Relaxed structures: PbSnSbF

In PbSnSbF, every F atom was replaced by H or Cl. Each began in the structure of PbSnSbF, and the atoms and the lattice relaxed within its symmetry.

PbSnSbF (Amm2), unstable to distortion according to a learned potential, relaxed in rev-vdW-DF2 (VASP):
{"group": "Amm2", "cell": {"a": 3.371, "b": 4.087, "c": 15.49}, "sites": [["F", "2a", 0, 0, 0.6261], ["Pb", "2a", 0, 0, 0.9313], ["Sb", "2b", 0.5, 0, 0.3182], ["Sn", "2b", 0.5, 0, 0.1244]]}

PbSnSbH (Amm2), held on the lattice of PbSnSbF, relaxed in rev-vdW-DF2 (VASP):
{"group": "Amm2", "cell": {"a": 3.372, "b": 4.086, "c": 15.49}, "sites": [["H", "2a", 0, 0, 0.6283], ["Pb", "2a", 0, 0, 0.9303], ["Sb", "2b", 0.5, 0, 0.3172], ["Sn", "2b", 0.5, 0, 0.1242]]}
